Relaxed structures: Rb3NiF7

One point defect at a time was put into Rb3NiF7: Rb vacancy (10-fold site); Rb interstitial. The perfect cell has 44 atoms. Its lattice was held, and the atoms relaxed.

Rb3NiF7 (P4/mbm), relaxed in r2SCAN:
{"group": "P4/mbm", "cell": {"a": 7.923, "c": 5.845}, "sites": [["F", "2b", 0, 0, 0.5], ["F", "4g", 0.1585, 0.6585, 0], ["F", "8k", 0.1112, 0.3888, 0.2167], ["Ni", "2d", 0, 0.5, 0], ["Rb", "2a", 0, 0, 0], ["Rb", "4h", 0.1891, 0.6891, 0.5]]}

Rb3NiF7 (P4/mbm), relaxed in PBEsol:
{"group": "P4/mbm", "cell": {"a": 7.939, "c": 5.821}, "sites": [["F", "2b", 0, 0, 0.5], ["F", "4g", 0.1588, 0.6588, 0], ["F", "8k", 0.1112, 0.3888, 0.2187], ["Ni", "2d", 0, 0.5, 0], ["Rb", "2a", 0, 0, 0], ["Rb", "4h", 0.1894, 0.6894, 0.5]]}

A neutral Rb vacancy (10-fold site) in Rb3NiF7 (P4/mbm), 44-atom cell, spin-polarized, relaxed in r2SCAN:
{"group": "Imm2", "cell": {"a": 11.205, "b": 11.691, "c": 11.205}, "sites": [["F", "4c", 0.2286, 0.5, 0.7573], ["F", "4c", 0.2488, 0.5, 0.2495], ["F", "4d", 0, 0.1425, 0.6116], ["F", "4d", 0, 0.1452, 0.3889], ["F", "4d", 0, 0.2529, 0.8396], ["F", "4d", 0, 0.2546, 0.1565], ["F", "4d", 0, 0.3606, 0.6126], ["F", "4d", 0, 0.3613, 0.3903], ["F", "8e", 0.1119, 0.3618, 0.999], ["F", "8e", 0.1122, 0.1461, 0.9968], ["F", "8e", 0.1585, 0.2517, 0.5012], ["Ni", "4d", 0, 0.2519, 0.5011], ["Ni", "4d", 0, 0.2528, 0.9984], ["Rb", "2a", 0, 0, 0.8179], ["Rb", "2b", 0, 0.5, 0.1873], ["Rb", "2b", 0, 0.5, 0.8133], ["Rb", "4c", 0.1828, 0, 0.4967], ["Rb", "4c", 0.1932, 0.5, 0.503], ["Rb", "8e", 0.2399, 0.2453, 0.2484]]}

A neutral Rb vacancy (10-fold site) in Rb3NiF7 (P4/mbm), 44-atom cell, spin-polarized, relaxed in PBEsol:
{"group": "Imm2", "cell": {"a": 11.227, "b": 11.641, "c": 11.227}, "sites": [["F", "4c", 0.2273, 0.5, 0.757], ["F", "4c", 0.2484, 0.5, 0.2496], ["F", "4d", 0, 0.1409, 0.6109], ["F", "4d", 0, 0.1444, 0.3885], ["F", "4d", 0, 0.253, 0.84], ["F", "4d", 0, 0.2537, 0.1571], ["F", "4d", 0, 0.3608, 0.6126], ["F", "4d", 0, 0.3621, 0.3905], ["F", "8e", 0.1116, 0.3621, 0.9999], ["F", "8e", 0.1121, 0.1449, 0.9967], ["F", "8e", 0.1588, 0.2515, 0.501], ["Ni", "4d", 0, 0.2517, 0.5009], ["Ni", "4d", 0, 0.2525, 0.9988], ["Rb", "2a", 0, 0, 0.8169], ["Rb", "2b", 0, 0.5, 0.1882], ["Rb", "2b", 0, 0.5, 0.8132], ["Rb", "4c", 0.1834, 0, 0.4956], ["Rb", "4c", 0.1933, 0.5, 0.5037], ["Rb", "8e", 0.2387, 0.2434, 0.2479]]}

A neutral Rb interstitial in Rb3NiF7 (P4/mbm), 44-atom cell, spin-polarized, relaxed in r2SCAN:
45
Lattice="7.9229 0 5.8455 0 7.9229 5.8455 0 -7.9229 5.8455" pbc="T T T"
Rb 1.258 -2.467 2.813
Rb 2.034 1.327 3.035
F 3.112 -0.754 4.326
F 4.583 1.324 4.405
F 0.74 3.073 4.528
F 1.25 -4.651 4.572
Rb 3.733 -3.124 5.144
F 5.365 -0.855 5.551
Ni 3.93 0.191 5.686
F 1.184 -2.433 5.781
F 2.483 1.198 5.837
Ni 0.258 -3.936 5.899
Rb 3.704 3.833 5.929
F 0.973 5.186 5.908
Rb 0.12 7.763 5.865
F 3.243 -0.937 6.95
F 4.743 1.131 7.011
F 1.46 -4.557 7.087
F 0.837 2.997 7.16
Rb 4.38 -4.991 7.367
F 3.935 3.922 8.617
Rb 5.39 -1.44 8.721
F 7.76 -0.08 8.743
Rb 2.539 1.423 8.729
F 0.062 -0.086 8.814
Rb 6.346 2.434 8.773
Rb 1.419 -2.438 8.877
F 3.804 -3.537 9.234
F 7.039 -3.291 10.525
F 2.917 -0.86 10.462
F 4.832 0.736 10.477
F 6.701 4.704 10.529
F 5.103 -1.522 11.561
Ni 3.952 -0.189 11.719
Rb 7.77 -0.029 11.729
F 6.599 2.482 11.743
Ni 7.737 3.841 11.753
F 7.247 -5.439 11.875
F 2.796 1.156 11.889
F 3.062 -1.078 12.972
F 5.026 0.476 12.985
F 7.202 -3.232 13.063
F 6.758 4.591 13.14
Rb 5.582 -1.613 14.502
Rb 6.896 2.262 14.975

A neutral Rb interstitial in Rb3NiF7 (P4/mbm), 44-atom cell, spin-polarized, relaxed in PBEsol:
45
Lattice="7.9386 0 5.8206 0 7.9386 5.8206 0 -7.9386 5.8206" pbc="T T T"
Rb 1.233 -2.459 2.802
Rb 2.008 1.344 3.028
F 3.146 -0.721 4.296
F 4.553 1.383 4.388
F 1.278 -4.646 4.509
F 0.717 3.114 4.508
Rb 3.702 -3.099 5.129
F 5.403 -0.792 5.487
Ni 3.944 0.225 5.647
F 1.167 -2.415 5.737
F 2.47 1.202 5.818
Ni 0.28 -3.952 5.874
Rb 3.685 3.891 5.888
F 0.928 5.214 5.88
F 3.304 -0.917 6.9
F 1.529 -4.539 7.048
F 4.735 1.174 6.962
F 0.847 3.023 7.121
Rb 4.407 -5.041 7.296
F 3.959 3.926 8.591
Rb 5.395 -1.458 8.718
F 7.773 -0.088 8.699
Rb 2.558 1.431 8.715
Rb 6.333 2.43 8.732
Rb 1.434 -2.435 8.83
F 0.074 -0.089 8.777
F 3.798 -3.566 9.143
F 2.896 -0.863 10.4
F 4.84 0.745 10.416
F 7.035 -3.338 10.485
F 6.662 4.68 10.518
F 5.115 -1.538 11.503
Ni 3.959 -0.201 11.68
Rb 0.174 -0.148 11.654
Rb 7.732 -0.065 11.7
F 6.635 2.45 11.706
Ni 7.735 3.843 11.712
F 7.325 -5.486 11.843
F 2.797 1.143 11.874
F 3.069 -1.112 12.952
F 5.067 0.459 12.964
F 7.233 -3.268 13.051
F 6.768 4.56 13.099
Rb 5.588 -1.657 14.415
Rb 6.919 2.236 14.936
